Cubic BaSrFeMoO6 from first principles

This crystal was built from Ba2NiMoO6 (Fm-3m) by replacing 50% of the Ba by Sr in an ordered pattern, then replacing Ni by Fe.

PBEsol: plane-wave DFT (VASP), gave the structure
PET-OMat-S: machine-learned potential, relaxed for itself

Computing times, on virtual CPUs of a shared Intel Xeon server
Method | k-points | One run
PBEsol (VASP) | 7×7×7 | 2.5 min on 2 CPUs
r2SCAN (VASP) | 7×7×7 | 16 min on 2 CPUs
HSE03 (VASP) | 4×4×4 | 22 min on 16 CPUs
PET-OMat-S | n/a | under 1 s on 1 CPU
One run is the wall time to compute the 10-atom cell from scratch, at fixed geometry with those k-points, plus any analysis of its bands, orbitals and charges, which differs between methods.

PBEsol often misses the gap of magnetic compounds like this one. The density of states is a broadened average over interpolated bands, and can be 20% or more from the value at the Fermi level itself. Bulk BaSrFeMoO6 was computed with parallel spins. At its relaxed geometry under PBEsol, one antiparallel start ends about 160 meV per magnetic atom higher, and no other order was tried.

The crystal is cubic (F-43m). Its primitive cell in JSON:
{"lattice_angstrom": [[0.0, 3.972, 3.972], [3.972, 0.0, 3.972], [3.972, 3.972, 0.0]], "species": ["O", "O", "O", "O", "O", "O", "Fe", "Mo", "Sr", "Ba"], "fractional": [[0.7436, 0.2564, 0.2564], [0.2564, 0.7436, 0.2564], [0.2564, 0.7436, 0.7436], [0.7436, 0.2564, 0.7436], [0.2564, 0.2564, 0.7436], [0.7436, 0.7436, 0.2564], [0.0, 0.0, 0.0], [0.5, 0.5, 0.5], [0.25, 0.25, 0.25], [0.75, 0.75, 0.75]]}

Property | Method and value
Formation energy (eV/atom) | PBEsol gives −2.416
Spin moment per atom (μB) | PBEsol gives 0.40
Volume per atom (Å³) | PBEsol gives 12.53, PET-OMat-S gives 13.39
Bulk modulus (GPa) | PET-OMat-S gives 101
Density of states at E_F (states/eV per atom) | PBEsol gives 0.18

It has no band gap in PBEsol, and the states at the Fermi level are mainly Fe d and Mo d.

At 0 K, PET-OMat-S finds it unstable, with imaginary vibration at the zone centre (down to 61i cm⁻¹).